Computed properties of HfNb2GeO8 (Cm)

This crystal was modelled from HfTi2GeO8 (Cm; itself made from TiO2 by substitution) by replacing Ti by Zr, then replacing Zr by Nb.

Method
Structure relaxed by PBE in the program Quantum ESPRESSO. Also run on that structure: the hybrid HSE06@PBE (GPAW) and r2SCAN (GPAW). Relaxed separately: the machine-learned potential SevenNet-0.

Computing times, on virtual CPUs of a shared server
Method | k-points | One run
PBE (Quantum ESPRESSO) | 7×7×3 | not given
r2SCAN (GPAW) | 7×7×3 | 23 min on 8 CPUs
HSE06@PBE (GPAW) | 4×4×2 | 9.1 min on 4 CPUs
SevenNet-0 | n/a | 1.2 s on 1 CPU
One run is the wall time to compute the 12-atom cell from scratch, at fixed geometry with those k-points, plus any analysis of its bands, orbitals and charges, which differs between methods.

Structure
data_HfNb2GeO8
_symmetry_space_group_name_H-M 'Cm'
_symmetry_Int_Tables_number 8
_cell_length_a 11.145
_cell_length_b 3.92
_cell_length_c 8.199
_cell_angle_alpha 90
_cell_angle_beta 106.06
_cell_angle_gamma 90
loop_
_atom_site_label
_atom_site_fract_x
_atom_site_fract_y
_atom_site_fract_z
O1 0.9593 0 0.2412
O2 0.1988 0 0.1155
O3 0.5501 0 0.022
O4 0.7997 0 0.4092
O5 0.9891 0 0.7492
O6 0.1724 0 0.5371
O7 0.5145 0 0.5166
O8 0.829 0 0.9454
Nb1 0.0015 0 0.9751
Nb2 0.9965 0 0.4816
Ge1 0.7334 0 0.6076
Hf1 0.7558 0 0.1496

Hf has 6 O at 2.05 to 2.24 Å; Nb has 6 O at 1.82 to 2.36 Å; Ge has 4 O at 1.96 to 2.35 Å.

Properties
Band gap (eV): PBE gives 1.47, HSE06@PBE gives 2.74, r2SCAN gives 1.68
Formation energy (eV/atom): PBE gives −2.543, SevenNet-0 gives −2.523
Volume per atom (Å³): PBE gives 14.34, SevenNet-0 gives 15.03

In PBE the gap is indirect; the valence edge is mainly O p and Ge s; the conduction edge is mainly Nb d.

Stability
At 0 K, SevenNet-0 finds it unstable, with imaginary vibration at the zone centre (down to 87i cm⁻¹).